Relaxed structures: CoAl4

Films of CoAl4 with (001) faces were cut to different thicknesses. Each has the bulk's composition, and bare surfaces. The in-plane lattice was held at the bulk's, and all atoms relaxed.

The (001) surface of CoAl4 (I4/m), 3.8 Å film, relaxed in PBEsol (GPAW):
10
Lattice="6.0732 0 0 0 6.0732 0 0 0 14.8855" pbc="T T F"
Al 2.015 1.022 6.365
Al 5.051 2.015 6.365
Al 1.022 4.059 6.365
Al 4.059 5.051 6.365
Co 0 0 7.443
Co 3.037 3.037 7.443
Al 4.059 1.022 8.521
Al 1.022 2.015 8.521
Al 5.051 4.059 8.521
Al 2.015 5.051 8.521

The (001) surface of CoAl4 (I4/m), 5.7 Å film, relaxed in PBEsol (GPAW):
15
Lattice="6.0732 0 0 0 6.0732 0 0 0 16.771" pbc="T T F"
Al 2.202 1.187 6.352
Al 4.886 2.202 6.352
Al 1.187 3.871 6.352
Al 3.871 4.886 6.352
Co 0 0 7.019
Al 4.164 0.728 8.386
Al 0.728 1.909 8.386
Co 3.037 3.037 8.386
Al 5.345 4.164 8.386
Al 1.909 5.345 8.386
Co 0 0 9.752
Al 2.202 1.187 10.419
Al 4.886 2.202 10.419
Al 1.187 3.871 10.419
Al 3.871 4.886 10.419

The (001) surface of CoAl4 (I4/m), 7.5 Å film, relaxed in PBEsol (GPAW):
20
Lattice="6.0732 0 0 0 6.0732 0 0 0 18.6566" pbc="T T F"
Al 1.962 0.712 5.912
Al 5.361 1.962 5.912
Al 0.712 4.111 5.912
Al 4.111 5.361 5.912
Co 0 0 7.002
Al 4.11 1.011 8.192
Al 1.011 1.963 8.192
Al 5.062 4.11 8.192
Al 1.963 5.062 8.192
Co 3.037 3.037 9.151
Co 0 0 9.505
Al 2.026 1.074 10.465
Al 5 2.026 10.465
Al 1.074 4.048 10.465
Al 4.048 5 10.465
Co 3.037 3.037 11.655
Al 3.748 1.075 12.745
Al 1.075 2.325 12.745
Al 4.999 3.748 12.745
Al 2.325 4.999 12.745
